Cs2CdPbI6 (Fm-3m)

Cs2CdPbI6 was modelled from CsPbF3 (Pm-3m) by making a 1 + 1 superlattice of Pb and Cd (111) planes, then replacing F by I.

How was it computed?
PBEsol: plane-wave DFT (VASP), gave the structure
HSE06: hybrid DFT (VASP), at the PBEsol geometry
PET-MAD-S 1.6: machine-learned potential, relaxed for itself

Computing times, on virtual CPUs of a shared server
Method | k-points | One run
PBEsol (VASP) | 4×4×4 | not given
MS2 (GPAW) | 4×4×4 | 5.9 min on 4 CPUs
HSE06 (VASP) | 2×2×2 | not given
PET-MAD-S 1.6 | n/a | under 1 s on 1 CPU
One run is the wall time to compute the 10-atom cell from scratch, at fixed geometry with those k-points, plus any analysis of its bands, orbitals and charges, which differs between methods.

A machine-learned potential finds that this structure, once disturbed, distorts and gains at least 19 meV per atom. Spin-orbit coupling is left out of the properties listed below, though the crystal holds I and Pb. The formation energy's elemental references include the I2 molecule.

What does the calculation predict?
Property | PBEsol | HSE06 | PET-MAD-S 1.6
Band gap (eV) | 1.01 | 1.76 | n/a
Formation energy (eV/atom) | −1.144 | n/a | −1.302
Volume per atom (Å³) | 44.61 | n/a | 46.38
Bulk modulus (GPa) | 20 | n/a | 18
Harmonic-mean electron mass (m_e) | 0.202 | n/a | n/a

In PBEsol the gap is indirect; the valence edge is mainly I p; the conduction edge is mainly Cd s and Pb p.

What is known of its stability?
At 0 K, local-orbital LDA in the program SIESTA finds it unstable, with imaginary vibration at the zone centre (down to 30i cm⁻¹).

Where are the atoms?
The crystal is cubic (Fm-3m). Its primitive cell in fractional coordinates:
a, b, c = 8.576, 8.576, 8.576 Å; α, β, γ = 60°, 60°, 60°
I 0.7576 0.2424 0.7576
I 0.2424 0.7576 0.2424
I 0.7576 0.2424 0.2424
I 0.2424 0.7576 0.7576
I 0.2424 0.2424 0.7576
I 0.7576 0.7576 0.2424
Cs 0.25 0.25 0.25
Cs 0.75 0.75 0.75
Cd 0 0 0
Pb 0.5 0.5 0.5